Relaxed structures: TaTe4

In TaTe4, every Te atom was replaced by S or Se. Each began in the structure of TaTe4, and the atoms and the lattice relaxed within its symmetry.

TaTe4 (P4/mcc), relaxed in PBE (GPAW):
{"group": "P4/mcc", "cell": {"a": 6.614, "c": 6.916}, "sites": [["Ta", "2a", 0, 0, 0.25], ["Te", "8m", 0.1405, 0.3216, 0.5]]}

TaS4 (P4/mcc), relaxed in PBE (GPAW):
{"group": "P4/mcc", "cell": {"a": 5.562, "c": 6.195}, "sites": [["S", "8m", 0.126, 0.3448, 0.5], ["Ta", "2a", 0, 0, 0.25]]}

TaSe4 (P4/mcc), relaxed in PBE (GPAW):
{"group": "P4/mcc", "cell": {"a": 5.995, "c": 6.457}, "sites": [["Se", "8m", 0.1355, 0.3318, 0.5], ["Ta", "2a", 0, 0, 0.25]]}
